Relaxed structures: NbRh

The amount of Pd in NbRh was varied, by putting it in place of one Rh atom in cells of 32, 16 and 8 atoms. In each cell the atoms and the lattice relaxed.

NbRh (P4/mmm), relaxed in TPSS (VASP):
{"group": "P4/mmm", "cell": {"a": 2.85, "c": 3.852}, "sites": [["Nb", "1a", 0, 0, 0], ["Rh", "1d", 0.5, 0.5, 0.5]]}

NbRh (P4/mmm), relaxed in HSE12s (our DFT code):
{"group": "P4/mmm", "cell": {"a": 2.828, "c": 3.829}, "sites": [["Nb", "1a", 0, 0, 0], ["Rh", "1d", 0.5, 0.5, 0.5]]}

NbRh (P4/mmm), relaxed in rev-vdW-DF2 (CP2K):
{"group": "P4/mmm", "cell": {"a": 2.86, "c": 3.874}, "sites": [["Nb", "1a", 0, 0, 0], ["Rh", "1d", 0.5, 0.5, 0.5]]}

Pd substituting for Rh in NbRh (P4/mmm), 6.25% Pd, relaxed in r2SCAN (our DFT code):
{"group": "I4/mmm", "cell": {"a": 8.057, "c": 15.44}, "sites": [["Nb", "16n", 0, 0.2471, 0.125], ["Nb", "16n", 0, 0.2545, 0.3738], ["Pd", "2b", 0, 0, 0.5], ["Rh", "2a", 0, 0, 0], ["Rh", "4c", 0, 0.5, 0], ["Rh", "4d", 0, 0.5, 0.25], ["Rh", "4e", 0, 0, 0.2529], ["Rh", "8f", 0.25, 0.25, 0.25], ["Rh", "8h", 0.2485, 0.2485, 0.5]]}

Pd substituting for Rh in NbRh (P4/mmm), 6.25% Pd, relaxed in PBEsol (our DFT code):
{"group": "I4/mmm", "cell": {"a": 7.999, "c": 15.36}, "sites": [["Nb", "16n", 0, 0.248, 0.1249], ["Nb", "16n", 0, 0.2534, 0.3738], ["Pd", "2b", 0, 0, 0.5], ["Rh", "2a", 0, 0, 0], ["Rh", "4c", 0, 0.5, 0], ["Rh", "4d", 0, 0.5, 0.25], ["Rh", "4e", 0, 0, 0.2518], ["Rh", "8f", 0.25, 0.25, 0.25], ["Rh", "8h", 0.2487, 0.2487, 0.5]]}

Pd substituting for Rh in NbRh (P4/mmm), 6.25% Pd, relaxed in HSE06 (our DFT code):
{"group": "I4/mmm", "cell": {"a": 8.018, "c": 15.378}, "sites": [["Nb", "16n", 0, 0.2442, 0.1254], ["Nb", "16n", 0, 0.2577, 0.3739], ["Pd", "2b", 0, 0, 0.5], ["Rh", "2a", 0, 0, 0], ["Rh", "4c", 0, 0.5, 0], ["Rh", "4d", 0, 0.5, 0.25], ["Rh", "4e", 0, 0, 0.256], ["Rh", "8f", 0.25, 0.25, 0.25], ["Rh", "8h", 0.2482, 0.2482, 0.5]]}

Pd substituting for Rh in NbRh (P4/mmm), 6.25% Pd, relaxed in HSE12s (our DFT code):
{"group": "I4/mmm", "cell": {"a": 8.0, "c": 15.353}, "sites": [["Nb", "16n", 0, 0.2449, 0.1253], ["Nb", "16n", 0, 0.257, 0.3738], ["Pd", "2b", 0, 0, 0.5], ["Rh", "2a", 0, 0, 0], ["Rh", "4c", 0, 0.5, 0], ["Rh", "4d", 0, 0.5, 0.25], ["Rh", "4e", 0, 0, 0.2554], ["Rh", "8f", 0.25, 0.25, 0.25], ["Rh", "8h", 0.2484, 0.2484, 0.5]]}

Pd substituting for Rh in NbRh (P4/mmm), 12.5% Pd, relaxed in r2SCAN (our DFT code):
{"group": "I4/mmm", "cell": {"a": 8.038, "c": 7.764}, "sites": [["Nb", "16n", 0, 0.2516, 0.2467], ["Pd", "2b", 0, 0, 0.5], ["Rh", "2a", 0, 0, 0], ["Rh", "4c", 0, 0.5, 0], ["Rh", "8h", 0.2487, 0.2487, 0.5]]}

Pd substituting for Rh in NbRh (P4/mmm), 12.5% Pd, relaxed in PBEsol (our DFT code):
{"group": "I4/mmm", "cell": {"a": 7.98, "c": 7.725}, "sites": [["Nb", "16n", 0, 0.2515, 0.2469], ["Pd", "2b", 0, 0, 0.5], ["Rh", "2a", 0, 0, 0], ["Rh", "4c", 0, 0.5, 0], ["Rh", "8h", 0.2487, 0.2487, 0.5]]}

Pd substituting for Rh in NbRh (P4/mmm), 12.5% Pd, relaxed in HSE06 (our DFT code):
{"group": "I4/mmm", "cell": {"a": 7.996, "c": 7.736}, "sites": [["Nb", "16n", 0, 0.2519, 0.2463], ["Pd", "2b", 0, 0, 0.5], ["Rh", "2a", 0, 0, 0], ["Rh", "4c", 0, 0.5, 0], ["Rh", "8h", 0.2488, 0.2488, 0.5]]}

Pd substituting for Rh in NbRh (P4/mmm), 12.5% Pd, relaxed in HSE12s (our DFT code):
{"group": "I4/mmm", "cell": {"a": 7.979, "c": 7.725}, "sites": [["Nb", "16n", 0, 0.2519, 0.2463], ["Pd", "2b", 0, 0, 0.5], ["Rh", "2a", 0, 0, 0], ["Rh", "4c", 0, 0.5, 0], ["Rh", "8h", 0.2489, 0.2489, 0.5]]}

Pd substituting for Rh in NbRh (P4/mmm), 25% Pd, relaxed in r2SCAN (our DFT code):
{"group": "I4/mmm", "cell": {"a": 5.664, "c": 7.841}, "sites": [["Nb", "8f", 0.25, 0.25, 0.25], ["Pd", "2a", 0, 0, 0], ["Rh", "2b", 0, 0, 0.5], ["Rh", "4c", 0, 0.5, 0]]}

Pd substituting for Rh in NbRh (P4/mmm), 25% Pd, relaxed in PBEsol (our DFT code):
{"group": "I4/mmm", "cell": {"a": 5.623, "c": 7.796}, "sites": [["Nb", "8f", 0.25, 0.25, 0.25], ["Pd", "2a", 0, 0, 0], ["Rh", "2b", 0, 0, 0.5], ["Rh", "4c", 0, 0.5, 0]]}

Pd substituting for Rh in NbRh (P4/mmm), 25% Pd, relaxed in LDA (Quantum ESPRESSO):
{"group": "I4/mmm", "cell": {"a": 5.584, "c": 7.748}, "sites": [["Nb", "8f", 0.25, 0.25, 0.25], ["Pd", "2a", 0, 0, 0], ["Rh", "2b", 0, 0, 0.5], ["Rh", "4c", 0, 0.5, 0]]}

Pd substituting for Rh in NbRh (P4/mmm), 25% Pd, relaxed in TPSS (VASP):
{"group": "I4/mmm", "cell": {"a": 5.663, "c": 7.845}, "sites": [["Nb", "8f", 0.25, 0.25, 0.25], ["Pd", "2a", 0, 0, 0], ["Rh", "2b", 0, 0, 0.5], ["Rh", "4c", 0, 0.5, 0]]}

Pd substituting for Rh in NbRh (P4/mmm), 25% Pd, relaxed in HSE06 (our DFT code):
{"group": "I4/mmm", "cell": {"a": 5.636, "c": 7.812}, "sites": [["Nb", "8f", 0.25, 0.25, 0.25], ["Pd", "2a", 0, 0, 0], ["Rh", "2b", 0, 0, 0.5], ["Rh", "4c", 0, 0.5, 0]]}

Pd substituting for Rh in NbRh (P4/mmm), 25% Pd, relaxed in HSE12s (our DFT code):
{"group": "I4/mmm", "cell": {"a": 5.627, "c": 7.796}, "sites": [["Nb", "8f", 0.25, 0.25, 0.25], ["Pd", "2a", 0, 0, 0], ["Rh", "2b", 0, 0, 0.5], ["Rh", "4c", 0, 0.5, 0]]}

Pd substituting for Rh in NbRh (P4/mmm), 25% Pd, relaxed in rev-vdW-DF2 (CP2K):
{"group": "I4/mmm", "cell": {"a": 5.685, "c": 7.883}, "sites": [["Nb", "8f", 0.25, 0.25, 0.25], ["Pd", "2a", 0, 0, 0], ["Rh", "2b", 0, 0, 0.5], ["Rh", "4c", 0, 0.5, 0]]}
